Relaxed structures: BaMnO3

In BaMnO3, the spins of the Mn atoms were started parallel, alternating in sign from one plane of Mn to the next, or absent. The atoms, the lattice and the sizes of the moments relaxed in each state.

BaMnO3 (P63mc), spins ferromagnetic, relaxed in PBEsol (VASP):
{"group": "P6_3mc", "cell": {"a": 5.641, "c": 4.862}, "sites": [["Ba", "2b", "1/3", "2/3", 0.2521], ["Mn", "2a", 0, 0, 0.4621], ["O", "6c", 0.1495, 0.299, 0.7107]]}

BaMnO3 (P63mc), spins alternating (0001) planes, relaxed in PBEsol (VASP):
{"group": "P6_3mc", "cell": {"a": 5.646, "c": 4.741}, "sites": [["Ba", "2b", "1/3", "2/3", 0.7225], ["Mn", "2a", 0, 0, 0.4685], ["O", "6c", 0.1506, 0.3013, 0.2184]]}

BaMnO3 (started in P63mc), spins alternating (10-10) planes, relaxed in PBEsol (VASP):
{"group": "Cmc2_1", "cell": {"a": 5.642, "b": 9.762, "c": 4.86}, "sites": [["Ba", "4a", 0, 0.3333, 0.2508], ["Mn", "4a", 0, 0, 0.9624], ["O", "4a", 0, 0.1496, 0.711], ["O", "8b", 0.2242, 0.0748, 0.211]]}

BaMnO3 (P63mc), no spin, relaxed in PBEsol (VASP):
{"group": "P6_3mc", "cell": {"a": 5.595, "c": 4.72}, "sites": [["Ba", "2b", "1/3", "2/3", 0.2196], ["Mn", "2a", 0, 0, 0.4691], ["O", "6c", 0.1502, 0.3003, 0.7191]]}
